Relaxed structures: ZrZnP

In ZrZnP, one P atom in 9 (next to 3 Zn and 6 Zr) was replaced by S or As. All runs used one cell of 27 atoms, in which the atoms and the lattice relaxed.

ZrZnP (P31m), relaxed in PBE (GPAW):
{"group": "P31m", "cell": {"a": 6.726, "c": 3.715}, "sites": [["P", "1a", 0, 0, 0.4994], ["P", "2b", "1/3", "2/3", 0.0004], ["Zn", "3c", 0, 0.2617, 0.9996], ["Zr", "3c", 0, 0.6142, 0.5004]]}

S substituting for P (next to 3 Zn and 6 Zr) in ZrZnP (P31m), 1 in 9, relaxed in PBE (GPAW):
{"group": "R3", "cell": {"a": 11.73, "c": 11.045}, "sites": [["P", "3a", 0, 0, 0.0012], ["P", "3a", 0, 0, 0.6649], ["P", "9b", 0.0005, 0.6667, 0.6666], ["P", "9b", 0.0008, 0.3297, 0.8334], ["S", "3a", 0, 0, 0.3335], ["Zn", "9b", 0.0784, 0.5003, 0.9998], ["Zn", "9b", 0.086, 0.2445, 0.0017], ["Zn", "9b", 0.0879, 0.245, 0.6653], ["Zr", "9b", 0.2035, 0.1297, 0.8337], ["Zr", "9b", 0.2043, 0.7436, 0.1635], ["Zr", "9b", 0.2045, 0.1288, 0.1695]]}

As substituting for P (next to 3 Zn and 6 Zr) in ZrZnP (P31m), 1 in 9, relaxed in PBE (GPAW):
{"group": "R3", "cell": {"a": 11.694, "c": 11.184}, "sites": [["As", "3a", 0, 0, 0.3325], ["P", "3a", 0, 0, 0.0009], ["P", "3a", 0, 0, 0.6658], ["P", "9b", 0.0005, 0.6669, 0.9998], ["P", "9b", 0.0014, 0.3346, 0.167], ["Zn", "9b", 0.0831, 0.5044, 0.0012], ["Zn", "9b", 0.087, 0.246, 0.9998], ["Zn", "9b", 0.0872, 0.2452, 0.6663], ["Zr", "9b", 0.2014, 0.7428, 0.1686], ["Zr", "9b", 0.2019, 0.7447, 0.8304], ["Zr", "9b", 0.2038, 0.1275, 0.8339]]}
